Relaxed structures: Te4Se5

Biaxial strain was applied to Te4Se5 in the (100) plane. Positive strain is tensile. Indices refer to the conventional cell of the ordered crystal (P1). The atoms and the rest of the lattice relaxed, so that the only stress is the imposed one.

Te4Se5 (P1), relaxed in PBEsol (VASP):
9
Lattice="3.1067 -6.1409 0 6.8835 0.0001 -0.0001 3.0593 -1.8741 5.8709" pbc="T T T"
Se 2.123 -0.187 0.198
Te 8.218 -4.927 0.481
Se 4.031 -3.423 1.381
Se 6.365 -2.791 2.114
Se 2.55 -1.612 2.183
Te 8.243 -6.292 3.417
Te 10.921 -5.479 3.873
Se 6.895 -4.109 4.188
Te 9.644 -2.848 5.305

Te4Se5 (P1), -1.5% biaxial strain in the (100) plane, relaxed in PBEsol (VASP):
9
Lattice="3.0602 -6.0486 -0.0376 6.7804 0 0.0292 3.0389 -1.7966 5.9673" pbc="T T T"
Se 2.099 -0.166 0.225
Te 8.09 -4.835 0.49
Se 3.959 -3.393 1.387
Se 6.297 -2.713 2.15
Se 2.508 -1.575 2.208
Te 8.133 -6.188 3.449
Te 10.794 -5.357 3.948
Se 6.818 -3.994 4.242
Te 9.509 -2.774 5.418

Te4Se5 (P1), -0.75% biaxial strain in the (100) plane, relaxed in PBEsol (VASP):
9
Lattice="3.0835 -6.0946 -0.0176 6.832 0 0.0155 3.0498 -1.8363 5.9174" pbc="T T T"
Se 2.11 -0.176 0.211
Te 8.154 -4.881 0.487
Se 3.995 -3.408 1.384
Se 6.332 -2.753 2.132
Se 2.529 -1.594 2.195
Te 8.189 -6.241 3.434
Te 10.858 -5.418 3.911
Se 6.857 -4.052 4.215
Te 9.577 -2.812 5.361

Te4Se5 (P1), +0.75% biaxial strain in the (100) plane, relaxed in PBEsol (VASP):
9
Lattice="3.1301 -6.1867 0.016 6.9352 0 -0.0164 3.0685 -1.9103 5.8276" pbc="T T T"
Se 2.135 -0.198 0.185
Te 8.282 -4.973 0.472
Se 4.066 -3.437 1.377
Se 6.399 -2.83 2.096
Se 2.573 -1.63 2.17
Te 8.297 -6.341 3.401
Te 10.983 -5.537 3.836
Se 6.933 -4.163 4.16
Te 9.711 -2.882 5.251

Te4Se5 (P1), +1.5% biaxial strain in the (100) plane, relaxed in PBEsol (VASP):
9
Lattice="3.1534 -6.2328 0.0298 6.9869 0 -0.0339 3.0769 -1.9446 5.787" pbc="T T T"
Se 2.149 -0.209 0.172
Te 8.347 -5.02 0.46
Se 4.101 -3.45 1.373
Se 6.431 -2.867 2.078
Se 2.596 -1.647 2.156
Te 8.35 -6.389 3.384
Te 11.044 -5.595 3.799
Se 6.971 -4.216 4.133
Te 9.778 -2.915 5.2

Te4Se5 (P1), +1.5% biaxial strain in the (100) plane, other dimensions held, relaxed in PBEsol (VASP):
9
Lattice="3.1534 -6.2328 0 6.9869 0 0.0001 3.1054 -1.9021 5.8711" pbc="T T T"
Se 2.146 -0.218 0.189
Te 8.348 -5.02 0.465
Se 4.113 -3.434 1.399
Se 6.441 -2.853 2.115
Se 2.611 -1.637 2.172
Te 8.367 -6.352 3.429
Te 11.056 -5.568 3.879
Se 6.99 -4.187 4.175
Te 9.806 -2.872 5.317
